Tetragonal LaAlPb from first principles

LaAlPb was derived from LaAlGe (I41md) by replacing Ge by Pb.

How was it computed?
We optimised the atoms and lattice with plane-wave PBE in Quantum ESPRESSO, keeping the symmetry. For comparison we relaxed it with the machine-learned potential PET-OMat-S and revTPSS (VASP).

Computing times, on virtual CPUs of a shared server
Method | k-points | One run
PBE (Quantum ESPRESSO) | 8×8×8 | 2.4 min on 4 CPUs
revTPSS (VASP) | 8×8×8 | not given
PET-OMat-S | n/a | under 1 s on 1 CPU
One run is the wall time to compute the 6-atom cell from scratch, at fixed geometry with those k-points, plus any analysis of its bands, orbitals and charges, which differs between methods.

A machine-learned potential finds that this structure, once disturbed, distorts and gains at least 22 meV per atom. The density of states is a broadened average over interpolated bands, and can be 20% or more from the value at the Fermi level itself.

Where are the atoms?
The crystal is tetragonal (I41md). Its primitive cell in extended XYZ format, in Å:
6
Lattice="3.2394 0 3.2394 3.2394 0 -3.2394 3.2394 8.1386 0" pbc="T T T"
Al 4.859 5.398 1.62
Al 6.479 1.329 0
Pb 4.859 2.72 1.62
Pb 3.239 6.79 0
La 4.859 4.065 -1.62
La 6.479 8.134 0

What does the calculation predict?
Formation energy (eV/atom): PBE gives −0.376, PET-OMat-S gives −0.390
Volume per atom (Å³): PBE gives 28.47, PET-OMat-S gives 28.44, revTPSS gives 27.58
Density of states at E_F (states/eV per atom): PBE gives 0.46, revTPSS gives 0.38

It has no band gap in PBE.

What is known of its stability?
At 0 K, PET-OMat-S finds it unstable, with imaginary vibration at the zone centre (down to 69i cm⁻¹).